Relaxed structures: WMoSe4

In WMoSe4, one W atom in 4 was replaced by Fe, Ga or Nb. All runs used one cell of 24 atoms, in which the atoms and the lattice relaxed.

Fe substituting for W in WMoSe4 (P-6m2), 1 in 4, spin-polarized, relaxed in r2SCAN+rVV10:
{"group": "P-6m2", "cell": {"a": 6.629, "c": 13.02}, "sites": [["Fe", "1a", 0, 0, 0], ["Mo", "1d", "1/3", "2/3", 0.5], ["Mo", "3k", 0.3334, 0.1667, 0.5], ["Se", "2g", 0, 0, 0.3731], ["Se", "2i", "2/3", "1/3", 0.1283], ["Se", "6n", 0.0003, 0.5002, 0.3729], ["Se", "6n", 0.1638, 0.3275, 0.1237], ["W", "3j", 0.5018, 0.0036, 0]]}

Fe substituting for W in WMoSe4 (P-6m2), 1 in 4, spin-polarized, relaxed in rVV10:
{"group": "P-6m2", "cell": {"a": 6.732, "c": 13.014}, "sites": [["Fe", "1a", 0, 0, 0], ["Mo", "1d", "1/3", "2/3", 0.5], ["Mo", "3k", 0.3334, 0.1667, 0.5], ["Se", "2g", 0, 0, 0.3709], ["Se", "2i", "2/3", "1/3", 0.131], ["Se", "6n", 0.0004, 0.5002, 0.3706], ["Se", "6n", 0.1628, 0.3257, 0.1254], ["W", "3j", 0.5019, 0.0038, 0]]}

Ga substituting for W in WMoSe4 (P-6m2), 1 in 4, spin-polarized, relaxed in r2SCAN+rVV10:
{"group": "P-6m2", "cell": {"a": 6.725, "c": 12.928}, "sites": [["Ga", "1a", 0, 0, 0], ["Mo", "1d", "1/3", "2/3", 0.5], ["Mo", "3k", 0.3334, 0.1667, 0.5], ["Se", "2g", 0, 0, 0.3734], ["Se", "2i", "2/3", "1/3", 0.1251], ["Se", "6n", 0.0001, 0.5001, 0.3733], ["Se", "6n", 0.1694, 0.3388, 0.1273], ["W", "3j", 0.0049, 0.5024, 0]]}

Ga substituting for W in WMoSe4 (P-6m2), 1 in 4, spin-polarized, relaxed in rVV10:
{"group": "P-6m2", "cell": {"a": 6.841, "c": 12.924}, "sites": [["Ga", "1a", 0, 0, 0], ["Mo", "1d", "1/3", "2/3", 0.5], ["Mo", "3k", 0.3332, 0.1666, 0.5], ["Se", "2g", 0, 0, 0.3712], ["Se", "2i", "2/3", "1/3", 0.1273], ["Se", "6n", 0.0001, 0.5001, 0.3712], ["Se", "6n", 0.1703, 0.3407, 0.1301], ["W", "3j", 0.0053, 0.5027, 0]]}

Nb substituting for W in WMoSe4 (P-6m2), 1 in 4, relaxed in r2SCAN+rVV10:
{"group": "P-6m2", "cell": {"a": 6.67, "c": 12.881}, "sites": [["Mo", "1d", "1/3", "2/3", 0.5], ["Mo", "3k", 0.3334, 0.1667, 0.5], ["Nb", "1a", 0, 0, 0], ["Se", "2g", 0, 0, 0.3724], ["Se", "2i", "2/3", "1/3", 0.1266], ["Se", "6n", 0, 0.5, 0.3723], ["Se", "6n", 0.1689, 0.3377, 0.1291], ["W", "3j", 0.0023, 0.5012, 0]]}

Nb substituting for W in WMoSe4 (P-6m2), 1 in 4, relaxed in rVV10:
{"group": "P-6m2", "cell": {"a": 6.772, "c": 12.926}, "sites": [["Mo", "1d", "1/3", "2/3", 0.5], ["Mo", "3k", 0.3334, 0.1667, 0.5], ["Nb", "1a", 0, 0, 0], ["Se", "2g", 0, 0, 0.3706], ["Se", "2i", "2/3", "1/3", 0.1285], ["Se", "6n", 0, 0.5, 0.3705], ["Se", "6n", 0.1686, 0.3373, 0.1311], ["W", "3j", 0.0026, 0.5013, 0]]}
